Monoclinic Ba2Fe7Cd3O14 from first principles

The starting structure is that of Ba2Pd7Hg3O14 (C2/m), with Pd replaced by Fe, and Hg replaced by Cd.

VASP relaxed the atoms and the lattice in PBE+U, with PBE PAW potentials (O, Fe_pv, Cd, Ba_sv_GW), a 520 eV cutoff, Gaussian smearing of 0.05 eV, U = 5.3 eV on Fe d and 4×4×2 k-points along the computed cell's own vectors. r2SCAN was run once at that geometry, with no U, from the same starting spins. The spins are collinear and spin–orbit coupling is left out, so no moment has an orbital part. An atom's moment is the part within a sphere round it, so the atoms' moments needn't add up to the cell's. In a test, such moments on V to Ni lay typically 0.2 to 0.4 μB from measured ordered moments. In a test, a search of spin orders like the one below ended with antiparallel spins for three in four known antiferromagnets, and with parallel ones for seven in eight ferromagnets.

Computing times, on virtual CPUs of a shared server
Method | k-points | Work | Runs | Total CPU time
PBE+U (VASP) | 4×4×2 | 1 cell of 26 atoms, relaxed | 19 | 28 h
r2SCAN (VASP) | 4×4×2 | 1 cell of 26 atoms, fixed geometry | 1 | 1.9 h
A total includes any relaxation, mostly from another method's geometry, and further runs for band edges, spin states, other properties or references, whose cells and meshes can differ.

A machine-learned potential finds that the relaxed structure, once disturbed, distorts and gains about 13 meV per atom or more. The PBE+U formation energy is against the pure elements, each relaxed by the same method but with no U on Fe. It includes the fitted corrections of Wang et al. (2021) that the Materials Project uses: −0.687 eV for each O and −2.256 eV for each Fe. In a test on known compounds, such values lay typically 0.05 eV per atom from measured enthalpies, and over 0.18 in one case of ten. It doesn't show whether the crystal is stable against other compounds.

Property | Method and value
Net spin moment of the 26-atom cell | PBE+U gives 0.00 μB, r2SCAN gives 0.08 μB
Formation energy | PBE+U gives −1.642 eV/atom
Volume | PBE+U gives 14.21 Å³ per atom

In PBE+U the state given has antiparallel spins that cancel, and a gap at the computed k-points. Its spins started with sizes of 5 μB on Fe. The crystal was first relaxed from a start with parallel spins, and two other patterns of signs were then tried at that geometry. The lower lay 15 meV per atom of Fe below the first state, so it was relaxed in its turn and is the one given. The first had parallel spins, with a net moment of 27.88 μB for this cell. An order that wasn't tried may lie lower. The relaxation kept the symmetry of the atoms and their starting spins. Any distortions of under 0.02 Å were then averaged out.

The crystal is monoclinic, C2/m (No. 12), with a = 11.186 Å, b = 6.231 Å, c = 10.605 Å, β = 90.7°. These and the sites are of the conventional cell, and the computed one has 26 atoms.

Element | Site | Position | Spin moment in PBE+U (μB) | Spin moment in r2SCAN (μB)
O | 8j | 0.4031, 0.2816, 0.0932 | 0.10 | 0.11
O | 4i | 0.6945, 0, 0.1068 | −0.01 | −0.04
O | 8j | 0.2880, 0.2538, 0.3292 | 0.10 | 0.06
O | 4i | 0.3424, 0, 0.5209 | 0.03 | −0.08
O | 4i | 0.0098, 0, 0.3083 | 0.06 | 0.09
Fe | 2a | 0, 0, 0 | 3.82 | 3.65
Fe | 4i | 0.1590, 0, 0.7780 | 4.27 | 4.08
Fe | 4e | 1/4, 1/4, 0 | −3.78 | −3.58
Fe | 4f | 1/4, 1/4, 1/2 | −3.01 | −2.73
Cd | 4i | 0.1874, 0, 0.2253 | 0.02 | 0.03
Cd | 2c | 0, 0, 1/2 | 0.01 | 0.02
Ba | 4i | 0.5000, 0, 0.2604 | 0.00 | 0.00